Computed properties of CaY5Ag3 (Amm2)

CaY5Ag3 was modelled from Ca2Ag (I4/mcm; itself a constructed crystal) by relaxing it anew from a structure of space group P-62m, then replacing 83.3% of the Ca by Y in an ordered pattern.

We optimised the atoms and lattice with plane-wave r2SCAN in VASP, keeping the symmetry. For comparison we relaxed it with PBEsol (VASP) and the machine-learned potential PET-OMat-S.

Computing times, on virtual CPUs of a shared Intel Xeon server
Method | k-points | One run
r2SCAN (VASP) | 4×4×7 | not given
r2SCAN (GPAW) | 4×4×7 | 18 min on 8 CPUs
PBEsol (VASP) | 4×4×7 | not given
rMS-RPBEl (VASP) | 4×4×7 | not given
HSE06 (VASP) | 4×4×6 | not given
PET-OMat-S | n/a | under 1 s on 1 CPU
One run is the wall time to compute the 9-atom cell from scratch, at fixed geometry with those k-points, plus any analysis of its bands, orbitals and charges, which differs between methods. HSE06 (VASP) takes its exact exchange from every second k-point along each axis.

The crystal is orthorhombic (Amm2). Its primitive cell in JSON:
{"lattice_angstrom": [[7.5923, 0.0032, 0.0], [-3.7934, 6.5767, 0.0], [0.0, 0.0, 5.008]], "species": ["Y", "Y", "Y", "Y", "Y", "Ca", "Ag", "Ag", "Ag"], "fractional": [[0.4074, 0.9991, 0.0], [0.598, 0.598, 0.0], [0.9991, 0.4074, 0.0], [0.7362, 0.9969, 0.5], [0.9969, 0.7362, 0.5], [0.2634, 0.2634, 0.5], [0.9973, 0.9973, 0.0], [0.3314, 0.6704, 0.5], [0.6704, 0.3314, 0.5]]}

Property | r2SCAN | PBEsol | PET-OMat-S
Formation energy (eV/atom) | −0.173 | −0.154 | −0.156
Volume per atom (Å³) | 27.79 | 26.56 | 27.92

It has no band gap in r2SCAN. It has none in HSE06 either.

At 0 K, PET-OMat-S finds almost no stiffness against one strain. Its r2SCAN energy of mixing from Ca2Ag and Y2Ag in the P-62m structure is +30 meV/atom.